Relaxed structures: Ru3Pt

The amount of Ag in strained Ru3Pt was varied, by putting it in place of one Ru atom (site 3 of 4) in cells of 32 and 8 atoms. In each cell the atoms and the lattice normal to the strained plane relaxed.

Ru3Pt (P-6m2), under -1% of biaxial strain in the (0001) plane, relaxed in PBEsol (VASP):
{"group": "P-6m2", "cell": {"a": 2.68, "c": 17.464}, "sites": [["Pt", "2i", "2/3", "1/3", 0.1279], ["Ru", "1c", "1/3", "2/3", 0], ["Ru", "1d", "1/3", "2/3", 0.5], ["Ru", "2h", "1/3", "2/3", 0.2588], ["Ru", "2i", "2/3", "1/3", 0.3774]]}

Ag substituting for Ru (site 3 of 4) in Ru3Pt (P-6m2), under -1% of biaxial strain in the (0001) plane, 4.17% Ag, relaxed in PBEsol (VASP):
{"group": "P3m1", "cell": {"a": 5.361, "c": 17.527}, "sites": [["Ag", "1a", 0, 0, 0.379], ["Pt", "1a", 0, 0, 0.1276], ["Pt", "1a", 0, 0, 0.8709], ["Pt", "3d", 0.0001, 0.5001, 0.8726], ["Pt", "3d", 0.0004, 0.5002, 0.1265], ["Ru", "1a", 0, 0, 0.6233], ["Ru", "1b", "1/3", "2/3", 0.0005], ["Ru", "1b", "1/3", "2/3", 0.2598], ["Ru", "1b", "1/3", "2/3", 0.4988], ["Ru", "1b", "1/3", "2/3", 0.7415], ["Ru", "3d", 0.0015, 0.5008, 0.6236], ["Ru", "3d", 0.3311, 0.1656, 0.9989], ["Ru", "3d", 0.3335, 0.1667, 0.7421], ["Ru", "3d", 0.337, 0.1685, 0.5044], ["Ru", "3d", 0.3377, 0.1688, 0.2547], ["Ru", "3d", 0.5008, 0.0016, 0.3767]]}

Ag substituting for Ru (site 3 of 4) in Ru3Pt (P-6m2), under -1% of biaxial strain in the (0001) plane, 16.7% Ag, relaxed in PBEsol (VASP):
8
Lattice="-2.6803 0 0 1.3401 -2.3212 0 0 0 17.945" pbc="T T T"
Pt -1.34 -0.774 2.18
Ru 0 -1.547 4.397
Ag -1.34 -0.774 6.796
Ru 0 -1.547 9.214
Ru -1.34 -0.774 11.279
Ru 0 -1.547 13.355
Pt -1.34 -0.774 15.647
Ru 0 -1.547 17.884
